Relaxed structures: FeGe

Films of FeGe with (10-11) faces were cut to different thicknesses. Each has the bulk's composition, and bare surfaces. The in-plane lattice was held at the bulk's, and all atoms relaxed.

The (10-11) surface of FeGe (P6/mmm), 4.8 Å film, spin-polarized, relaxed in PBEsol:
10
Lattice="6.3107 0.0008 0 -1.9012 4.5138 0 0 0 17.8359" pbc="T T F"
Ge 2.19 3.58 6.577
Ge -0.21 2.569 7.453
Fe 4.785 0.709 8.216
Fe 3.85 2.928 8.216
Ge 2.507 1.056 8.918
Fe 1.557 3.313 8.918
Fe 0.229 1.403 9.62
Fe -0.737 3.698 9.62
Ge 3.324 4.057 10.383
Ge 0.923 3.046 11.259

The (10-11) surface of FeGe (P6/mmm), 7.7 Å film, spin-polarized, relaxed in PBEsol:
16
Lattice="6.3107 0.0008 0 -1.9012 4.5138 0 0 0 20.7375" pbc="T T F"
Ge 1.506 3.291 6.47
Fe 4.348 0.579 7.643
Fe 3.452 2.706 7.643
Ge -0.55 2.426 8.288
Fe 1.59 3.327 8.948
Ge 2.459 1.036 8.958
Ge 3.84 4.275 9.348
Fe 0.606 1.584 10.369
Fe -0.345 3.841 10.369
Ge 1.781 3.407 11.39
Ge 5.063 2.133 11.779
Fe 4.03 4.355 11.789
Ge 1.761 0.742 12.449
Fe 4.07 0.462 13.095
Fe 3.174 2.589 13.095
Ge 4.115 4.391 14.267

The (10-11) surface of FeGe (P6/mmm), 10.6 Å film, spin-polarized, relaxed in PBEsol:
22
Lattice="6.3107 0.0008 0 -1.9012 4.5138 0 0 0 23.6391" pbc="T T F"
Ge 1.503 3.29 6.457
Fe 4.35 0.576 7.65
Fe 3.451 2.711 7.65
Ge -0.552 2.425 8.268
Ge 2.43 1.024 8.92
Fe 1.58 3.323 8.938
Ge 3.836 4.273 9.37
Fe 0.602 1.599 10.376
Fe -0.336 3.827 10.376
Ge 1.867 3.444 11.346
Ge 5.015 2.112 11.82
Fe 4.064 4.369 11.82
Ge 1.851 0.78 12.293
Fe 4.055 0.397 13.263
Fe 3.117 2.624 13.263
Ge 4.292 4.465 14.269
Fe 2.139 0.901 14.701
Ge 1.288 3.2 14.719
Ge 4.271 1.799 15.371
Fe 0.267 1.513 15.989
Fe -0.632 3.648 15.989
Ge 2.215 0.933 17.182
